Relaxed structures: Cs2ZrWCl6

In Cs2ZrWCl6, every Cs atom was replaced by Na, K or Rb. Each began in the structure of Cs2ZrWCl6, and the atoms and the lattice relaxed within its symmetry.

Cs2ZrWCl6 (P-3m1), unstable to distortion according to a learned potential, relaxed in PBEsol (VASP):
{"group": "P-3m1", "cell": {"a": 7.629, "c": 5.301}, "sites": [["Cl", "6i", 0.1657, 0.3314, 0.266], ["Cs", "2d", "1/3", "2/3", 0.7609], ["W", "1b", 0, 0, 0.5], ["Zr", "1a", 0, 0, 0]]}

Cs2ZrWCl6 (P-3m1), unstable to distortion according to a learned potential, relaxed in optB88-vdW (CP2K):
{"group": "P-3m1", "cell": {"a": 7.658, "c": 5.365}, "sites": [["Cl", "6i", 0.1679, 0.3358, 0.2632], ["Cs", "2d", "1/3", "2/3", 0.7588], ["W", "1b", 0, 0, 0.5], ["Zr", "1a", 0, 0, 0]]}

Na2ZrWCl6 (P-3m1), unstable to distortion according to a learned potential, relaxed in optB88-vdW (CP2K):
{"group": "P-3m1", "cell": {"a": 7.282, "c": 5.167}, "sites": [["Cl", "6i", 0.1787, 0.3575, 0.2653], ["Na", "2d", "1/3", "2/3", 0.7292], ["W", "1b", 0, 0, 0.5], ["Zr", "1a", 0, 0, 0]]}

Rb2ZrWCl6 (P-3m1), unstable to distortion according to a learned potential, relaxed in PBEsol (VASP):
{"group": "P-3m1", "cell": {"a": 7.453, "c": 5.253}, "sites": [["Cl", "6i", 0.1703, 0.3405, 0.2661], ["Rb", "2d", "1/3", "2/3", 0.7578], ["W", "1b", 0, 0, 0.5], ["Zr", "1a", 0, 0, 0]]}

Rb2ZrWCl6 (P-3m1), unstable to distortion according to a learned potential, relaxed in optB88-vdW (CP2K):
{"group": "P-3m1", "cell": {"a": 7.472, "c": 5.299}, "sites": [["Cl", "6i", 0.1728, 0.3457, 0.2634], ["Rb", "2d", "1/3", "2/3", 0.7566], ["W", "1b", 0, 0, 0.5], ["Zr", "1a", 0, 0, 0]]}

Rb2ZrWCl6 (P-3m1), held on the lattice of Cs2ZrWCl6, relaxed in PBE (Quantum ESPRESSO):
{"group": "P-3m1", "cell": {"a": 7.952, "c": 5.36}, "sites": [["Cl", "6i", 0.1626, 0.3252, 0.2654], ["Rb", "2d", "1/3", "2/3", 0.7501], ["W", "1b", 0, 0, 0.5], ["Zr", "1a", 0, 0, 0]]}

Rb2ZrWCl6 (P-3m1), held on the lattice of Cs2ZrWCl6, relaxed in optB88-vdW (CP2K):
{"group": "P-3m1", "cell": {"a": 7.66, "c": 5.365}, "sites": [["Cl", "6i", 0.1691, 0.3382, 0.2635], ["Rb", "2d", "1/3", "2/3", 0.7539], ["W", "1b", 0, 0, 0.5], ["Zr", "1a", 0, 0, 0]]}
